Relaxed structures: Ga3BP4

In Ga3BP4, every Ga atom was replaced by Al or In. Each began in the structure of Ga3BP4, and the atoms and the lattice relaxed within its symmetry.

Ga3BP4 (P-4m2), relaxed in LDA (Quantum ESPRESSO):
{"group": "P-4m2", "cell": {"a": 3.625, "c": 10.544}, "sites": [["B", "1c", 0.5, 0.5, 0.5], ["Ga", "1b", 0.5, 0.5, 0], ["Ga", "2e", 0, 0, 0.2663], ["P", "2g", 0, 0.5, 0.1334], ["P", "2g", 0, 0.5, 0.5986]]}

Al3BP4 (P-4m2), relaxed in LDA (Quantum ESPRESSO):
{"group": "P-4m2", "cell": {"a": 3.634, "c": 10.713}, "sites": [["Al", "1b", 0.5, 0.5, 0], ["Al", "2e", 0, 0, 0.2666], ["B", "1c", 0.5, 0.5, 0.5], ["P", "2g", 0, 0.5, 0.1334], ["P", "2g", 0, 0.5, 0.5979]]}

In3BP4 (P-4m2), relaxed in LDA (Quantum ESPRESSO):
{"group": "P-4m2", "cell": {"a": 3.81, "c": 11.43}, "sites": [["B", "1c", 0.5, 0.5, 0.5], ["In", "1b", 0.5, 0.5, 0], ["In", "2e", 0, 0, 0.2743], ["P", "2g", 0, 0.5, 0.1373], ["P", "2g", 0, 0.5, 0.5858]]}

In3BP4 (P-4m2), held on the lattice of Ga3BP4, relaxed in r2SCAN (VASP):
{"group": "P-4m2", "cell": {"a": 3.668, "c": 10.653}, "sites": [["B", "1c", 0.5, 0.5, 0.5], ["In", "1b", 0.5, 0.5, 0], ["In", "2e", 0, 0, 0.2769], ["P", "2g", 0, 0.5, 0.1386], ["P", "2g", 0, 0.5, 0.5817]]}

In3BP4 (P-4m2), held on the lattice of Ga3BP4, relaxed in PBEsol (VASP):
{"group": "P-4m2", "cell": {"a": 3.654, "c": 10.625}, "sites": [["B", "1c", 0.5, 0.5, 0.5], ["In", "1b", 0.5, 0.5, 0], ["In", "2e", 0, 0, 0.2786], ["P", "2g", 0, 0.5, 0.1395], ["P", "2g", 0, 0.5, 0.579]]}

In3BP4 (P-4m2), held on the lattice of Ga3BP4, relaxed in LDA (Quantum ESPRESSO):
{"group": "P-4m2", "cell": {"a": 3.626, "c": 10.539}, "sites": [["B", "1c", 0.5, 0.5, 0.5], ["In", "1b", 0.5, 0.5, 0], ["In", "2e", 0, 0, 0.2785], ["P", "2g", 0, 0.5, 0.1395], ["P", "2g", 0, 0.5, 0.579]]}

In3BP4 (P-4m2), held on the lattice of Ga3BP4, relaxed in MS0 (VASP):
{"group": "P-4m2", "cell": {"a": 3.663, "c": 10.645}, "sites": [["B", "1c", 0.5, 0.5, 0.5], ["In", "1b", 0.5, 0.5, 0], ["In", "2e", 0, 0, 0.2765], ["P", "2g", 0, 0.5, 0.1385], ["P", "2g", 0, 0.5, 0.5823]]}
